Crystal record: Na5CrF8 (R-3m)

The starting structure is that of Li5CuF8 (R-3m), with Cu replaced by Cr, and Li replaced by Na.

VASP relaxed the atoms and the lattice in PBE+U, with PBE PAW potentials (F, Na_pv, Cr_pv), a 520 eV cutoff, Gaussian smearing of 0.05 eV, U = 3.7 eV on Cr d and 4×4×4 k-points along the computed cell's own vectors. r2SCAN was run once at that geometry, with no U, from the same starting spins. Its potential for Cr has the 3p shell in the core. The spins are collinear and spin–orbit coupling is left out, so no moment has an orbital part. An atom's moment is the part within a sphere round it, so the atoms' moments needn't add up to the cell's. In a test, such moments on V to Ni lay typically 0.2 to 0.4 μB from measured ordered moments. In a test, a search of spin orders like the one below ended with antiparallel spins for three in four known antiferromagnets, and with parallel ones for seven in eight ferromagnets.

Computing times, on virtual CPUs of a shared server
Method | k-points | Work | Runs | Total CPU time
PBE+U (VASP) | 4×4×4 | 1 cell of 14 atoms, relaxed | 7 | 5.2 h
r2SCAN (VASP) | 4×4×4 | 1 cell of 14 atoms, fixed geometry | 1 | 31 min
A total includes any relaxation, mostly from another method's geometry, and further runs for band edges, spin states, other properties or references, whose cells and meshes can differ.

The PBE+U formation energy is against the pure elements, each relaxed by the same method but with no U on Cr. It includes the fitted corrections of Wang et al. (2021) that the Materials Project uses: −0.462 eV for each F and −1.999 eV for each Cr. In a test on known compounds, such values lay typically 0.05 eV per atom from measured enthalpies, and over 0.18 in one case of ten. It doesn't show whether the crystal is stable against other compounds.

The crystal is trigonal (R-3m). Its 14-atom cell in fractional coordinates:
a, b, c = 6.733, 6.733, 6.733 Å; α, β, γ = 58.37°, 58.37°, 58.37°
F 0.7094 0.7094 0.2893
F 0.7328 0.7328 0.7328
F 0.7094 0.2893 0.7094
F 0.7107 0.2906 0.2906
F 0.2893 0.7094 0.7094
F 0.2906 0.7107 0.2906
F 0.2672 0.2672 0.2672
F 0.2906 0.2906 0.7107
Na 0.8612 0.8612 0.8612
Na 0 0.5 0.5
Na 0.5 0 0.5
Na 0.1388 0.1388 0.1388
Na 0.5 0.5 0
Cr 0.5 0.5 0.5

Spin moments in μB, in the same order of atoms:
PBE+U: 0.00 0.00 0.00 0.00 0.00 0.00 0.00 0.00 0.00 0.00 0.00 0.00 0.00 2.92
r2SCAN: 0.01 0.00 0.01 0.01 0.01 0.01 0.00 0.01 0.00 0.00 0.00 0.00 0.00 2.88

Net spin moment of the 14-atom cell: PBE+U gives 3.00 μB, r2SCAN gives 3.00 μB
Formation energy: PBE+U gives −3.015 eV/atom
Volume: PBE+U gives 14.84 Å³ per atom

In PBE+U the state given has parallel spins, and a gap at the computed k-points. Its spins started with sizes of 4 μB on Cr. The crystal was first relaxed from a start with parallel spins, and two other patterns of signs were then tried at that geometry. The first state is the one given. The nearest other had antiparallel spins that cancel, and lay within 1 meV per atom of Cr of it, above or below. So small a difference leaves the true order open. The relaxation kept the symmetry of the atoms and their starting spins. Any distortions of under 0.02 Å were then averaged out.